Relaxed structures: MgTe

In MgTe, a fraction x of the Te atoms was replaced by Se. Every composition used one cell of 16 atoms with 8 of these sites, and the atoms and the lattice relaxed.

MgTe (P63mc), relaxed in MS2 (VASP):
{"group": "P6_3mc", "cell": {"a": 4.57, "c": 7.448}, "sites": [["Mg", "2b", "1/3", "2/3", 0.997], ["Te", "2b", "1/3", "2/3", 0.373]]}

Mg4Te3Se (P63mc), relaxed in r2SCAN (VASP):
{"group": "P6_3mc", "cell": {"a": 8.965, "c": 7.286}, "sites": [["Mg", "2b", "1/3", "2/3", 0.4807], ["Mg", "6c", 0.1748, 0.3495, 0.0109], ["Se", "2b", "1/3", "2/3", 0.1255], ["Te", "6c", 0.1683, 0.3366, 0.627]]}

Mg4Te3Se (P63mc), relaxed in PBEsol (VASP):
{"group": "P6_3mc", "cell": {"a": 8.952, "c": 7.25}, "sites": [["Mg", "2b", "1/3", "2/3", 0.981], ["Mg", "6c", 0.1747, 0.3494, 0.5114], ["Se", "2b", "1/3", "2/3", 0.6248], ["Te", "6c", 0.1682, 0.3364, 0.1266]]}

Mg4Te3Se (P63mc), relaxed in MS2 (VASP):
{"group": "P6_3mc", "cell": {"a": 8.958, "c": 7.283}, "sites": [["Mg", "2b", "1/3", "2/3", 0.9803], ["Mg", "6c", 0.1748, 0.3495, 0.511], ["Se", "2b", "1/3", "2/3", 0.6254], ["Te", "6c", 0.1683, 0.3367, 0.1271]]}

Mg2TeSe (Pmc21), relaxed in r2SCAN (VASP):
{"group": "Pmc2_1", "cell": {"a": 4.398, "b": 7.602, "c": 7.12}, "sites": [["Mg", "2a", 0, 0.3504, 0.5122], ["Mg", "2b", 0.5, 0.1818, 0.9802], ["Se", "2a", 0, 0.3359, 0.8748], ["Te", "2b", 0.5, 0.1714, 0.3727]]}

Mg2TeSe (Pmc21), relaxed in PBEsol (VASP):
{"group": "Pmc2_1", "cell": {"a": 4.397, "b": 7.592, "c": 7.088}, "sites": [["Mg", "2a", 0, 0.3505, 0.5121], ["Mg", "2b", 0.5, 0.1813, 0.9794], ["Se", "2a", 0, 0.3353, 0.8755], ["Te", "2b", 0.5, 0.1717, 0.373]]}

Mg2TeSe (Pmc21), relaxed in MS2 (VASP):
{"group": "Pmc2_1", "cell": {"a": 4.394, "b": 7.597, "c": 7.12}, "sites": [["Mg", "2a", 0, 0.3499, 0.5125], ["Mg", "2b", 0.5, 0.1822, 0.9803], ["Se", "2a", 0, 0.3365, 0.8747], ["Te", "2b", 0.5, 0.1709, 0.3726]]}

Mg4TeSe3 (P63mc), relaxed in PBEsol (VASP):
{"group": "P6_3mc", "cell": {"a": 8.611, "c": 6.93}, "sites": [["Mg", "2b", "1/3", "2/3", 0.0305], ["Mg", "6c", 0.1589, 0.3178, 0.4961], ["Se", "6c", 0.1648, 0.3295, 0.1245], ["Te", "2b", "1/3", "2/3", 0.6277]]}

Mg4TeSe3 (P63mc), relaxed in MS2 (VASP):
{"group": "P6_3mc", "cell": {"a": 8.604, "c": 6.96}, "sites": [["Mg", "2b", "1/3", "2/3", 0.5291], ["Mg", "6c", 0.1588, 0.3176, 0.9956], ["Se", "6c", 0.1646, 0.3293, 0.6253], ["Te", "2b", "1/3", "2/3", 0.128]]}
